Relaxed structures: In2PSb

Films of In2PSb with (110) faces were cut to different thicknesses. Each has the bulk's composition, and bare surfaces. Indices refer to the conventional cell of the ordered crystal (Amm2). The in-plane lattice was held at the bulk's, and all atoms relaxed.

In2PSb (Amm2), relaxed in r2SCAN:
{"group": "Amm2", "cell": {"a": 17.736, "b": 5.853, "c": 5.86}, "sites": [["In", "2a", 0, 0, 0.9719], ["In", "2b", 0.5, 0, 0.0007], ["In", "4c", 0.1694, 0, 0.512], ["In", "4c", 0.3503, 0, 0.5009], ["P", "2b", 0.5, 0, 0.4989], ["P", "4c", 0.3346, 0, 0.0034], ["Sb", "2a", 0, 0, 0.472], ["Sb", "4c", 0.1904, 0, 0.0119]]}

The (110) surface of In2PSb (Amm2), 3.6 Å film, relaxed in PBEsol:
16
Lattice="18.3347 0 0 0 5.853 0 0 0 15.7347" pbc="T T F"
Sb 17.966 0.277 6.477
P 8.812 3.215 6.638
Sb 12.935 0.19 6.872
P 4.349 3.015 6.889
In 18.314 3.262 7.465
In 6.695 2.384 7.742
In 4.815 5.405 7.695
In 13.568 3.267 7.784
In 2.052 0.341 7.951
In 10.805 2.478 8.039
In 8.924 5.31 7.992
In 15.641 0.335 8.269
P 11.27 0.089 8.846
Sb 2.685 3.116 8.863
P 6.808 0.288 9.097
Sb 15.988 3.204 9.257

The (110) surface of In2PSb (Amm2), 3.6 Å film, relaxed in r2SCAN:
16
Lattice="18.6822 0 0 0 5.8578 0 0 0 15.7347" pbc="T T F"
Sb 18.389 0.253 6.49
P 8.966 3.249 6.638
Sb 13.172 0.173 6.944
P 4.489 3.061 6.865
In 18.605 3.229 7.477
In 6.834 2.404 7.721
In 4.936 5.425 7.732
In 13.77 3.237 7.824
In 2.146 0.308 7.911
In 10.979 2.496 8.002
In 9.081 5.333 8.013
In 15.993 0.3 8.258
Sb 2.744 3.102 8.791
P 11.427 0.132 8.87
P 6.95 0.32 9.096
Sb 16.209 3.182 9.245

The (110) surface of In2PSb (Amm2), 6.4 Å film, relaxed in PBEsol:
28
Lattice="18.3347 0 0 0 5.853 0 0 0 18.4694" pbc="T T F"
Sb 17.596 0.108 6.489
Sb 2.703 3.037 6.634
In 17.903 3.037 6.642
P 8.228 2.907 6.797
In 8.41 5.629 6.852
In 2.079 0.114 7.092
P 11.114 0.125 7.217
In 10.682 2.724 7.545
P 4.548 3.06 8.361
Sb 13.346 0.09 8.515
In 4.644 5.841 8.725
In 13.338 3.034 9.075
P 7.357 0.138 9.235
In 16.525 0.099 9.235
In 7.357 2.767 9.235
Sb 16.525 3.024 9.235
In 1.377 3.034 9.394
In 10.07 5.841 9.745
Sb 1.368 0.09 9.955
P 10.167 3.06 10.108
In 4.032 2.724 10.924
P 3.6 0.125 11.253
In 12.636 0.114 11.378
In 6.304 5.629 11.617
P 6.487 2.907 11.673
Sb 12.011 3.037 11.836
In 15.146 3.037 11.827
Sb 15.454 0.108 11.98

The (110) surface of In2PSb (Amm2), 6.4 Å film, relaxed in r2SCAN:
28
Lattice="18.6822 0 0 0 5.8578 0 0 0 18.4694" pbc="T T F"
Sb 17.894 0.112 6.487
In 18.18 3.044 6.627
Sb 2.643 3.034 6.722
P 8.397 2.897 6.806
In 8.559 5.582 6.864
In 2.013 0.1 7.263
P 11.227 0.167 7.298
In 10.848 2.766 7.631
Sb 13.581 0.067 8.314
P 4.64 3.078 8.286
In 4.768 0.021 8.633
In 13.669 3.011 8.964
P 7.497 0.135 9.235
In 16.838 0.1 9.235
In 7.497 2.757 9.235
Sb 16.838 3.029 9.235
In 1.325 3.011 9.505
In 10.226 0.021 9.836
Sb 1.412 0.067 10.155
P 10.354 3.078 10.184
In 4.145 2.766 10.838
In 12.98 0.1 11.206
P 3.767 0.167 11.171
In 6.434 5.582 11.606
P 6.596 2.897 11.664
Sb 12.35 3.034 11.748
In 15.496 3.044 11.843
Sb 15.782 0.112 11.982

The (110) surface of In2PSb (Amm2), 9.1 Å film, relaxed in PBEsol:
40
Lattice="18.3347 0 0 0 5.853 0 0 0 21.204" pbc="T T F"
Sb 17.542 5.824 6.207
P 8.095 2.999 6.712
Sb 2.713 2.931 6.776
In 8.291 0.28 7
In 18.074 2.904 7.028
In 1.909 5.836 7.304
Sb 13.551 5.802 7.426
In 10.499 3.136 7.595
P 10.985 5.814 7.691
In 13.486 2.86 8.044
P 4.462 2.899 8.588
In 4.761 0.182 8.677
In 16.413 5.816 8.853
In 7.153 3.199 9.086
Sb 16.285 2.888 9.319
P 7.349 5.779 9.549
In 10.012 0.174 10.127
P 10.141 2.815 10.176
Sb 1.267 5.782 10.255
In 13.204 5.771 10.425
In 0.606 2.844 10.779
Sb 12.543 2.856 10.949
P 3.668 5.742 11.029
In 3.798 3.101 11.077
P 6.461 2.852 11.655
Sb 15.859 5.815 11.885
In 6.657 0.273 12.118
In 15.731 2.889 12.351
In 9.049 3.109 12.527
P 9.348 5.826 12.616
In 0.323 5.786 13.16
P 2.825 2.887 13.513
In 3.311 0.209 13.609
Sb 0.259 2.876 13.778
In 11.901 2.909 13.9
In 5.519 3.207 14.204
In 14.07 5.831 14.176
Sb 11.097 0.005 14.429
P 5.715 0.073 14.492
Sb 14.603 2.898 14.997

The (110) surface of In2PSb (Amm2), 9.1 Å film, relaxed in r2SCAN:
40
Lattice="18.6822 0 0 0 5.8578 0 0 0 21.204" pbc="T T F"
Sb 17.965 5.823 6.16
Sb 2.82 2.93 6.724
P 8.249 2.997 6.713
In 8.43 0.249 6.949
In 18.482 2.903 6.991
In 1.998 5.838 7.247
Sb 13.71 5.826 7.482
In 10.677 3.112 7.575
P 11.15 5.81 7.671
In 13.749 2.885 8.103
P 4.545 2.892 8.57
In 4.875 0.191 8.703
In 16.755 5.815 8.805
In 7.226 3.222 9.061
Sb 16.65 2.885 9.277
P 7.483 5.789 9.543
In 10.189 0.174 10.124
P 10.363 2.816 10.174
Sb 1.334 5.801 10.21
In 13.423 5.795 10.492
In 0.648 2.866 10.712
Sb 12.737 2.873 10.994
P 3.709 5.745 11.03
In 3.882 3.103 11.08
P 6.588 2.86 11.661
Sb 16.104 5.813 11.927
In 6.845 0.293 12.143
In 15.998 2.886 12.399
In 9.196 3.12 12.501
P 9.527 5.821 12.634
In 0.322 5.814 13.102
P 2.921 2.881 13.533
In 3.394 0.183 13.63
Sb 0.362 2.897 13.722
In 12.074 2.909 13.957
In 14.272 5.831 14.213
In 5.641 3.178 14.255
Sb 11.251 0.001 14.481
P 5.822 0.069 14.491
Sb 14.788 2.894 15.044
